Relaxed structures: SrMg2Cu2Sn2

Films of SrMg2Cu2Sn2 were cut with (11-20) or (10-11) faces. Each has the bulk's composition, and bare surfaces. Indices refer to the conventional cell of the ordered crystal (R-3m). The in-plane lattice was held at the bulk's, and all atoms relaxed.

SrMg2Cu2Sn2 (R-3m), relaxed in PBEsol:
{"group": "R-3m", "cell": {"a": 4.491, "c": 26.343}, "sites": [["Cu", "6c", 0, 0, 0.4323], ["Mg", "6c", 0, 0, 0.1364], ["Sn", "6c", 0, 0, 0.2514], ["Sr", "3a", 0, 0, 0]]}

The (11-20) surface of SrMg2Cu2Sn2 (R-3m), 11.2 Å film, relaxed in r2SCAN:
35
Lattice="9.2635 0.0101 0 -2.2204 7.5199 0 0 0 21.9816" pbc="T T F"
Sn 1.76 1.995 6.327
Sn 5.283 5.535 6.327
Mg 4.565 2.642 6.379
Mg 2.478 4.888 6.379
Sr -1.11 3.76 6.514
Cu 5.87 0.07 6.605
Cu 1.173 7.459 6.605
Sr 0 0 8.543
Sn 6.349 1.799 8.655
Cu 1.641 3.251 8.696
Cu 5.402 4.278 8.696
Sn 0.694 5.731 8.655
Mg 3.412 1.168 8.81
Mg 3.631 6.362 8.81
Cu 6.504 0.503 10.991
Sn 1.678 1.915 10.991
Mg 4.742 2.767 10.991
Sr -1.11 3.76 10.991
Mg 2.301 4.763 10.991
Sn 5.365 5.615 10.991
Cu 0.539 7.027 10.991
Mg 3.412 1.168 13.171
Mg 3.631 6.362 13.171
Sn 6.349 1.799 13.326
Cu 1.641 3.251 13.286
Cu 5.402 4.278 13.286
Sn 0.694 5.731 13.326
Sr 0 0 13.439
Cu 5.87 0.07 15.376
Cu 1.173 7.459 15.376
Sr -1.11 3.76 15.468
Mg 4.565 2.642 15.603
Mg 2.478 4.888 15.603
Sn 1.76 1.995 15.655
Sn 5.283 5.535 15.655

The (11-20) surface of SrMg2Cu2Sn2 (R-3m), 11.2 Å film, relaxed in PBEsol:
35
Lattice="9.1562 0.0001 0 -2.2028 7.4601 0 0 0 21.9816" pbc="T T F"
Sn 1.714 1.947 6.363
Mg 4.519 2.608 6.401
Mg 2.434 4.852 6.401
Sn 5.239 5.513 6.363
Cu 5.806 0.084 6.641
Sr -1.101 3.73 6.551
Cu 1.148 7.377 6.641
Sr 0 0 8.583
Sn 6.319 1.789 8.671
Cu 1.622 3.222 8.711
Cu 5.332 4.239 8.711
Sn 0.635 5.671 8.671
Mg 3.398 1.156 8.839
Mg 3.555 6.304 8.839
Cu 6.416 0.499 10.991
Sn 1.608 1.872 10.991
Mg 4.68 2.752 10.991
Sr -1.101 3.73 10.991
Mg 2.274 4.709 10.991
Sn 5.345 5.588 10.991
Cu 0.538 6.961 10.991
Mg 3.398 1.156 13.142
Mg 3.555 6.304 13.142
Sn 6.319 1.789 13.31
Cu 1.622 3.222 13.27
Cu 5.332 4.239 13.27
Sn 0.635 5.671 13.31
Sr 0 0 13.399
Cu 5.806 0.084 15.341
Cu 1.148 7.377 15.341
Sr -1.101 3.73 15.431
Sn 1.714 1.947 15.619
Mg 4.519 2.608 15.581
Mg 2.434 4.852 15.581
Sn 5.239 5.513 15.619

The (10-11) surface of SrMg2Cu2Sn2 (R-3m), 11.5 Å film, relaxed in r2SCAN:
21
Lattice="9.2635 0.0086 0 -1.1102 4.3887 0 0 0 24.0217" pbc="T T F"
Cu 5.423 3.707 6.668
Mg 4.682 1.184 7.243
Sn 1.88 0.476 7.268
Sr 8.206 2.076 8.037
Mg 2.453 2.955 8.632
Sn 5.31 3.678 9.167
Cu 2.053 0.519 9.93
Cu 4.727 1.196 10.083
Sn 0.659 2.501 11.136
Mg 3.477 3.214 11.443
Sr 7.039 4.115 12.011
Mg 2.447 0.619 12.578
Sn 5.265 1.332 12.886
Cu 1.198 2.638 13.939
Cu 3.871 3.314 14.092
Sn 0.614 0.155 14.855
Mg 3.471 0.878 15.39
Sr 6.981 1.766 15.985
Mg 1.242 2.649 16.778
Sn 4.044 3.358 16.753
Cu 0.501 0.127 17.354

The (10-11) surface of SrMg2Cu2Sn2 (R-3m), 11.5 Å film, relaxed in PBEsol:
21
Lattice="9.1562 0 0 -1.1014 4.3538 0 0 0 24.0217" pbc="T T F"
Cu 5.465 3.699 6.725
Mg 4.662 1.179 7.225
Sn 1.85 0.468 7.289
Sr 8.111 2.052 8.109
Mg 2.44 2.933 8.66
Sn 5.268 3.649 9.214
Cu 2.014 0.51 9.942
Cu 4.613 1.167 10.062
Sn 0.617 2.472 11.147
Mg 3.429 3.184 11.453
Sr 6.953 4.075 12.011
Mg 2.423 0.613 12.569
Sn 5.235 1.324 12.874
Cu 1.239 2.63 13.96
Cu 3.838 3.287 14.08
Sn 0.584 0.148 14.807
Mg 3.412 0.863 15.362
Sr 6.897 1.745 15.913
Sn 4.002 3.328 16.733
Mg 1.19 2.617 16.797
Cu 0.387 0.098 17.297
